Monoclinic Y2ZnSn from first principles

The starting structure is a calculated one from the Alexandria database (agm003629124).

Method
Structure relaxed by r2SCAN in our DFT code. Also run on that structure: the hybrid HSE06 (our DFT code). Relaxed separately: PBEsol (our DFT code) and the machine-learned potential PET-OMat-S.

Computing times, on virtual CPUs of a shared AMD EPYC server
Method | k-points | One run
r2SCAN (our DFT code) | 7×9×5 | 88 s on 1 CPU
r2SCAN (GPAW) | 7×9×5 | not given
PBEsol (our DFT code) | 7×9×5 | 67 s on 1 CPU
r2SCAN+D3(BJ)-ATM (our DFT code) | 7×9×5 | 59 s on 1 CPU
HSE06 (our DFT code) | 7×9×5 | 58 s on 8 CPUs
PET-OMat-S | n/a | under 1 s on 1 CPU
One run is the wall time to compute the 8-atom cell from scratch, at fixed geometry with those k-points, plus any analysis of its bands, orbitals and charges, which differs between methods.

HSE06 tends to make a metal's bands too wide and its moments too large, so a GGA is often nearer to measurement. The density of states is a broadened average over interpolated bands, and can be 20% or more from the value at the Fermi level itself.

Structure
The crystal is monoclinic (P21/m). Its primitive cell in POSCAR format:
Y2ZnSn
1.0
5.9987 0 0.0631
0 4.2266 0
-2.8401 0 8.1185
Zn Y Sn
2 4 2
Direct
0.1313 0.75 0.7908
0.8687 0.25 0.2092
0.1989 0.75 0.4255
0.8011 0.25 0.5745
0.7221 0.75 0.9352
0.2779 0.25 0.0648
0.6295 0.75 0.2874
0.3705 0.25 0.7126

Properties
Property | r2SCAN | HSE06 | PBEsol | PET-OMat-S
Formation energy (eV/atom) | −0.663 | n/a | −0.609 | −0.581
Volume per atom (Å³) | 25.82 | n/a | 24.85 | 25.96
Bulk modulus (GPa) | n/a | n/a | 68 | 60
Density of states at E_F (states/eV per atom) | 0.88 | 0.72 | 1.06 | n/a
Shear modulus (GPa) | n/a | n/a | 36 | 31
Debye temperature from elasticity (K) | n/a | n/a | 276 | 258
Highest phonon at Γ (cm⁻¹) | n/a | n/a | 187 | 175

It has no band gap in r2SCAN, and the states at the Fermi level are mainly Y d. It has none in HSE06 either.

Stability
At 0 K, PBEsol finds no imaginary vibration at the zone centre.